Relaxed structures: InLiO

Hydrostatic pressure was applied to InLiO. The atoms and the lattice relaxed at each pressure.

InLiO (C2/m), unstable to distortion according to a learned potential, relaxed in r2SCAN (our DFT code):
{"group": "C2/m", "cell": {"a": 6.344, "b": 7.217, "c": 8.577, "beta": 91.69}, "sites": [["In", "4f", 0.25, 0.25, 0.5], ["In", "4i", 0.1071, 0.5, 0.7238], ["Li", "4e", 0.25, 0.25, 0], ["Li", "4i", 0.0633, 0, 0.8482], ["O", "4i", 0.214, 0, 0.0616], ["O", "4i", 0.2175, 0.5, 0.2844]]}

InLiO (C2/m), unstable to distortion according to a learned potential, relaxed in rev-vdW-DF2 (CP2K):
{"group": "C2/m", "cell": {"a": 6.434, "b": 7.254, "c": 8.747, "beta": 91.04}, "sites": [["In", "4f", 0.25, 0.25, 0.5], ["In", "4i", 0.104, 0.5, 0.7265], ["Li", "4e", 0.25, 0.25, 0], ["Li", "4i", 0.0597, 0, 0.8459], ["O", "4i", 0.2124, 0, 0.0603], ["O", "4i", 0.2224, 0.5, 0.2875]]}

InLiO (C2/m), at 2 GPa, relaxed in r2SCAN (our DFT code):
{"group": "C2/m", "cell": {"a": 6.266, "b": 7.13, "c": 8.497, "beta": 91.72}, "sites": [["In", "4f", 0.25, 0.25, 0.5], ["In", "4i", 0.1059, 0.5, 0.7245], ["Li", "4e", 0.25, 0.25, 0], ["Li", "4i", 0.0602, 0, 0.8478], ["O", "4i", 0.2156, 0, 0.0593], ["O", "4i", 0.2219, 0.5, 0.2863]]}

InLiO (C2/m), at 2 GPa, relaxed in PBE (our DFT code):
{"group": "C2/m", "cell": {"a": 6.353, "b": 7.121, "c": 8.65, "beta": 91.6}, "sites": [["In", "4f", 0.25, 0.25, 0.5], ["In", "4i", 0.1029, 0.5, 0.7263], ["Li", "4e", 0.25, 0.25, 0], ["Li", "4i", 0.0579, 0, 0.8479], ["O", "4i", 0.2138, 0, 0.0602], ["O", "4i", 0.224, 0.5, 0.2835]]}

InLiO (C2/m), at 2 GPa, relaxed in rev-vdW-DF2 (CP2K):
{"group": "C2/m", "cell": {"a": 6.346, "b": 7.158, "c": 8.653, "beta": 91.11}, "sites": [["In", "4f", 0.25, 0.25, 0.5], ["In", "4i", 0.1034, 0.5, 0.727], ["Li", "4e", 0.25, 0.25, 0], ["Li", "4i", 0.057, 0, 0.8458], ["O", "4i", 0.2139, 0, 0.058], ["O", "4i", 0.2261, 0.5, 0.2886]]}

InLiO (C2/m), at 4 GPa, relaxed in r2SCAN (our DFT code):
{"group": "C2/m", "cell": {"a": 6.196, "b": 7.057, "c": 8.426, "beta": 91.72}, "sites": [["In", "4f", 0.25, 0.25, 0.5], ["In", "4i", 0.1047, 0.5, 0.7252], ["Li", "4e", 0.25, 0.25, 0], ["Li", "4i", 0.0574, 0, 0.8476], ["O", "4i", 0.2172, 0, 0.0571], ["O", "4i", 0.2259, 0.5, 0.2879]]}

InLiO (C2/m), at 4 GPa, relaxed in PBE (our DFT code):
{"group": "C2/m", "cell": {"a": 6.277, "b": 7.041, "c": 8.568, "beta": 91.65}, "sites": [["In", "4f", 0.25, 0.25, 0.5], ["In", "4i", 0.102, 0.5, 0.7269], ["Li", "4e", 0.25, 0.25, 0], ["Li", "4i", 0.0552, 0, 0.8477], ["O", "4i", 0.2153, 0, 0.0581], ["O", "4i", 0.228, 0.5, 0.2851]]}

InLiO (C2/m), at 4 GPa, relaxed in rev-vdW-DF2 (CP2K):
{"group": "C2/m", "cell": {"a": 6.239, "b": 7.107, "c": 8.565, "beta": 90.95}, "sites": [["In", "4f", 0.25, 0.25, 0.5], ["In", "4i", 0.1009, 0.5, 0.7278], ["Li", "4e", 0.25, 0.25, 0], ["Li", "4i", 0.0535, 0, 0.8458], ["O", "4i", 0.2183, 0, 0.0544], ["O", "4i", 0.2335, 0.5, 0.2935]]}

InLiO (C2/m), at 8 GPa, relaxed in r2SCAN (our DFT code):
{"group": "C2/m", "cell": {"a": 6.07, "b": 6.948, "c": 8.302, "beta": 91.62}, "sites": [["In", "4f", 0.25, 0.25, 0.5], ["In", "4i", 0.1023, 0.5, 0.727], ["Li", "4e", 0.25, 0.25, 0], ["Li", "4i", 0.0522, 0, 0.8474], ["O", "4i", 0.2207, 0, 0.0527], ["O", "4i", 0.2335, 0.5, 0.2911]]}

InLiO (C2/m), at 8 GPa, relaxed in PBE (our DFT code):
{"group": "C2/m", "cell": {"a": 6.14, "b": 6.92, "c": 8.432, "beta": 91.65}, "sites": [["In", "4f", 0.25, 0.25, 0.5], ["In", "4i", 0.1, 0.5, 0.7282], ["Li", "4e", 0.25, 0.25, 0], ["Li", "4i", 0.0504, 0, 0.8477], ["O", "4i", 0.2187, 0, 0.0539], ["O", "4i", 0.2354, 0.5, 0.2882]]}

InLiO (C2/m), at 8 GPa, relaxed in rev-vdW-DF2 (CP2K):
{"group": "C2/m", "cell": {"a": 6.096, "b": 6.988, "c": 8.428, "beta": 90.87}, "sites": [["In", "4f", 0.25, 0.25, 0.5], ["In", "4i", 0.0982, 0.5, 0.7299], ["Li", "4e", 0.25, 0.25, 0], ["Li", "4i", 0.0481, 0, 0.8467], ["O", "4i", 0.2221, 0, 0.0497], ["O", "4i", 0.2418, 0.5, 0.2954]]}
